Relaxed structures: Ta2Mo2S7Se

In Ta2Mo2S7Se, every Mo atom was replaced by W or Re. Each began in the structure of Ta2Mo2S7Se, and the atoms and the lattice relaxed within its symmetry.

Ta2Mo2S7Se (P3m1), relaxed in r2SCAN+D3(BJ):
{"group": "P3m1", "cell": {"a": 3.263, "c": 24.745}, "sites": [["Mo", "1b", "1/3", "2/3", 0.873], ["Mo", "1c", "2/3", "1/3", 0.1285], ["S", "1b", "1/3", "2/3", 0.1895], ["S", "1b", "1/3", "2/3", 0.562], ["S", "1b", "1/3", "2/3", 0.6887], ["S", "1c", "2/3", "1/3", 0.3121], ["S", "1c", "2/3", "1/3", 0.4389], ["S", "1c", "2/3", "1/3", 0.8114], ["S", "1c", "2/3", "1/3", 0.9346], ["Se", "1b", "1/3", "2/3", 0.0607], ["Ta", "1b", "1/3", "2/3", 0.3755], ["Ta", "1c", "2/3", "1/3", 0.6252]]}

Ta2Mo2S7Se (P3m1), relaxed in rVV10:
{"group": "P3m1", "cell": {"a": 3.309, "c": 24.897}, "sites": [["Mo", "1b", "1/3", "2/3", 0.8728], ["Mo", "1c", "2/3", "1/3", 0.1288], ["S", "1b", "1/3", "2/3", 0.1902], ["S", "1b", "1/3", "2/3", 0.5613], ["S", "1b", "1/3", "2/3", 0.6892], ["S", "1c", "2/3", "1/3", 0.3117], ["S", "1c", "2/3", "1/3", 0.4396], ["S", "1c", "2/3", "1/3", 0.8106], ["S", "1c", "2/3", "1/3", 0.9349], ["Se", "1b", "1/3", "2/3", 0.0599], ["Ta", "1b", "1/3", "2/3", 0.3757], ["Ta", "1c", "2/3", "1/3", 0.6251]]}

Ta2Mo2S7Se (P3m1), relaxed in HSE06+D3(BJ):
{"group": "P3m1", "cell": {"a": 3.21, "c": 23.839}, "sites": [["Mo", "1b", "1/3", "2/3", 0.8734], ["Mo", "1c", "2/3", "1/3", 0.1283], ["S", "1b", "1/3", "2/3", 0.1913], ["S", "1b", "1/3", "2/3", 0.5588], ["S", "1b", "1/3", "2/3", 0.6909], ["S", "1c", "2/3", "1/3", 0.3099], ["S", "1c", "2/3", "1/3", 0.442], ["S", "1c", "2/3", "1/3", 0.8096], ["S", "1c", "2/3", "1/3", 0.937], ["Se", "1b", "1/3", "2/3", 0.058], ["Ta", "1b", "1/3", "2/3", 0.376], ["Ta", "1c", "2/3", "1/3", 0.6247]]}

Ta2W2S7Se (P3m1), relaxed in r2SCAN+D3(BJ) (doubtful: two programs disagree under rVV10):
{"group": "P3m1", "cell": {"a": 3.261, "c": 24.789}, "sites": [["S", "1b", "1/3", "2/3", 0.19], ["S", "1b", "1/3", "2/3", 0.5617], ["S", "1b", "1/3", "2/3", 0.6883], ["S", "1c", "2/3", "1/3", 0.3125], ["S", "1c", "2/3", "1/3", 0.4391], ["S", "1c", "2/3", "1/3", 0.8109], ["S", "1c", "2/3", "1/3", 0.9343], ["Se", "1b", "1/3", "2/3", 0.0609], ["Ta", "1b", "1/3", "2/3", 0.3758], ["Ta", "1c", "2/3", "1/3", 0.6249], ["W", "1b", "1/3", "2/3", 0.8727], ["W", "1c", "2/3", "1/3", 0.1289]]}

Ta2W2S7Se (P3m1), relaxed in rVV10 (doubtful: two programs disagree under rVV10):
{"group": "P3m1", "cell": {"a": 3.306, "c": 24.945}, "sites": [["S", "1b", "1/3", "2/3", 0.1908], ["S", "1b", "1/3", "2/3", 0.5611], ["S", "1b", "1/3", "2/3", 0.6888], ["S", "1c", "2/3", "1/3", 0.3121], ["S", "1c", "2/3", "1/3", 0.4398], ["S", "1c", "2/3", "1/3", 0.8102], ["S", "1c", "2/3", "1/3", 0.9348], ["Se", "1b", "1/3", "2/3", 0.06], ["Ta", "1b", "1/3", "2/3", 0.376], ["Ta", "1c", "2/3", "1/3", 0.6248], ["W", "1b", "1/3", "2/3", 0.8725], ["W", "1c", "2/3", "1/3", 0.1292]]}

Ta2W2S7Se (P3m1), relaxed in HSE06+D3(BJ):
{"group": "P3m1", "cell": {"a": 3.212, "c": 23.871}, "sites": [["S", "1b", "1/3", "2/3", 0.1921], ["S", "1b", "1/3", "2/3", 0.5589], ["S", "1b", "1/3", "2/3", 0.6907], ["S", "1c", "2/3", "1/3", 0.3101], ["S", "1c", "2/3", "1/3", 0.4419], ["S", "1c", "2/3", "1/3", 0.809], ["S", "1c", "2/3", "1/3", 0.9371], ["Se", "1b", "1/3", "2/3", 0.058], ["Ta", "1b", "1/3", "2/3", 0.3761], ["Ta", "1c", "2/3", "1/3", 0.6246], ["W", "1b", "1/3", "2/3", 0.8731], ["W", "1c", "2/3", "1/3", 0.1286]]}

Ta2Re2S7Se (P3m1), spin-polarized, unstable to distortion according to a learned potential, relaxed in r2SCAN+D3(BJ):
{"group": "P3m1", "cell": {"a": 3.297, "c": 24.206}, "sites": [["Re", "1b", "1/3", "2/3", 0.8738], ["Re", "1c", "2/3", "1/3", 0.1277], ["S", "1b", "1/3", "2/3", 0.187], ["S", "1b", "1/3", "2/3", 0.5631], ["S", "1b", "1/3", "2/3", 0.6919], ["S", "1c", "2/3", "1/3", 0.3096], ["S", "1c", "2/3", "1/3", 0.4384], ["S", "1c", "2/3", "1/3", 0.8138], ["S", "1c", "2/3", "1/3", 0.9337], ["Se", "1b", "1/3", "2/3", 0.0596], ["Ta", "1b", "1/3", "2/3", 0.3743], ["Ta", "1c", "2/3", "1/3", 0.6272]]}

Ta2Re2S7Se (P3m1), spin-polarized, unstable to distortion according to a learned potential, relaxed in rVV10:
{"group": "P3m1", "cell": {"a": 3.342, "c": 24.323}, "sites": [["Re", "1b", "1/3", "2/3", 0.8736], ["Re", "1c", "2/3", "1/3", 0.1281], ["S", "1b", "1/3", "2/3", 0.1878], ["S", "1b", "1/3", "2/3", 0.5629], ["S", "1b", "1/3", "2/3", 0.6928], ["S", "1c", "2/3", "1/3", 0.3087], ["S", "1c", "2/3", "1/3", 0.4386], ["S", "1c", "2/3", "1/3", 0.813], ["S", "1c", "2/3", "1/3", 0.9345], ["Se", "1b", "1/3", "2/3", 0.0584], ["Ta", "1b", "1/3", "2/3", 0.374], ["Ta", "1c", "2/3", "1/3", 0.6275]]}

Ta2Re2S7Se (P3m1), spin-polarized, unstable to distortion according to a learned potential, relaxed in HSE06+D3(BJ) (doubtful):
{"group": "P3m1", "cell": {"a": 3.247, "c": 23.387}, "sites": [["Re", "1b", "1/3", "2/3", 0.8739], ["Re", "1c", "2/3", "1/3", 0.1275], ["S", "1b", "1/3", "2/3", 0.1891], ["S", "1b", "1/3", "2/3", 0.5603], ["S", "1b", "1/3", "2/3", 0.6941], ["S", "1c", "2/3", "1/3", 0.3075], ["S", "1c", "2/3", "1/3", 0.4414], ["S", "1c", "2/3", "1/3", 0.8117], ["S", "1c", "2/3", "1/3", 0.9362], ["Se", "1b", "1/3", "2/3", 0.0566], ["Ta", "1b", "1/3", "2/3", 0.3748], ["Ta", "1c", "2/3", "1/3", 0.6269]]}
